K4BrCl3 (Im-3m)

This crystal was derived from TlCl (Pm-3m) by replacing Tl by K, then replacing 25% of the Cl by Br in an ordered pattern.

Method
PBEsol: plane-wave DFT (Quantum ESPRESSO), gave the structure
PET-OMat-S: machine-learned potential, relaxed for itself
r2SCAN+D4: meta-GGA DFT (VASP), relaxed for itself
PBE: plane-wave DFT (GPAW), relaxed for itself

Computing times, on virtual CPUs of a shared server
Method | k-points | One run
PBEsol (Quantum ESPRESSO) | 5×5×5 | 2.8 min on 2 CPUs
PBE (GPAW) | 5×5×5 | not given
r2SCAN+D4 (VASP) | 5×5×5 | not given
PET-OMat-S | n/a | under 1 s on 1 CPU
One run is the wall time to compute the 8-atom cell from scratch, at fixed geometry with those k-points, plus any analysis of its bands, orbitals and charges, which differs between methods.

The formation energy's elemental references include the Br2 molecule.

Structure
data_K4BrCl3
_symmetry_space_group_name_H-M 'Im-3m'
_symmetry_Int_Tables_number 229
_cell_length_a 7.56
_cell_length_b 7.56
_cell_length_c 7.56
_cell_angle_alpha 90
_cell_angle_beta 90
_cell_angle_gamma 90
loop_
_atom_site_label
_atom_site_fract_x
_atom_site_fract_y
_atom_site_fract_z
Br1 0 0 0
Cl1 0 0 0.5
K1 0.25 0.25 0.25

Properties
Property | PBEsol | PET-OMat-S | r2SCAN+D4 | PBE
Band gap (eV) | 4.67 | n/a | 5.53 | 4.53
Formation energy (eV/atom) | −1.906 | −1.963 | −2.165 | −1.881
Volume per atom (Å³) | 27.01 | 29.51 | 27.62 | 29.38
Mean static permittivity | 8.7 | n/a | n/a | n/a
Bulk modulus (GPa) | n/a | 18 | n/a | n/a
Harmonic-mean electron mass (m_e) | n/a | n/a | 0.387 | 0.390

In PBEsol the gap is direct in this ordered cell; the valence edge is mainly Cl p and Br p.

Experiment
A sample of this composition has been made, with a cell that fits Fm-3m (Cordero-Borboa et al., 2005).

Stability
At 0 K, PBEsol finds no imaginary vibration at the zone centre. Its PBEsol energy of mixing from KCl and KBr in the Pm-3m structure is +7 meV/atom.